Relaxed structures: LiCu2P2

A uniaxial stress strained LiCu2P2 along [001]. Positive strain is tensile. The atoms and the rest of the lattice relaxed, so that the only stress is the imposed one.

LiCu2P2 (I4/mmm), -1.2% uniaxial strain along [001], relaxed in PBE (Quantum ESPRESSO) (doubtful):
{"group": "I4/mmm", "cell": {"a": 3.908, "c": 9.408}, "sites": [["Cu", "4d", 0, 0.5, 0.25], ["Li", "2a", 0, 0, 0], ["P", "4e", 0, 0, 0.3861]]}

LiCu2P2 (I4/mmm), +1.2% uniaxial strain along [001], relaxed in PBE (Quantum ESPRESSO) (doubtful):
{"group": "I4/mmm", "cell": {"a": 3.879, "c": 9.636}, "sites": [["Cu", "4d", 0, 0.5, 0.25], ["Li", "2a", 0, 0, 0], ["P", "4e", 0, 0, 0.3877]]}

LiCu2P2 (I4/mmm), +2.4% uniaxial strain along [001], relaxed in PBE (Quantum ESPRESSO) (doubtful):
{"group": "I4/mmm", "cell": {"a": 3.863, "c": 9.75}, "sites": [["Cu", "4d", 0, 0.5, 0.25], ["Li", "2a", 0, 0, 0], ["P", "4e", 0, 0, 0.3885]]}

LiCu2P2 (I4/mmm), +2.4% uniaxial strain along [001], other dimensions held, relaxed in PBE (Quantum ESPRESSO) (doubtful):
{"group": "I4/mmm", "cell": {"a": 3.898, "c": 9.75}, "sites": [["Cu", "4d", 0, 0.5, 0.25], ["Li", "2a", 0, 0, 0], ["P", "4e", 0, 0, 0.3879]]}
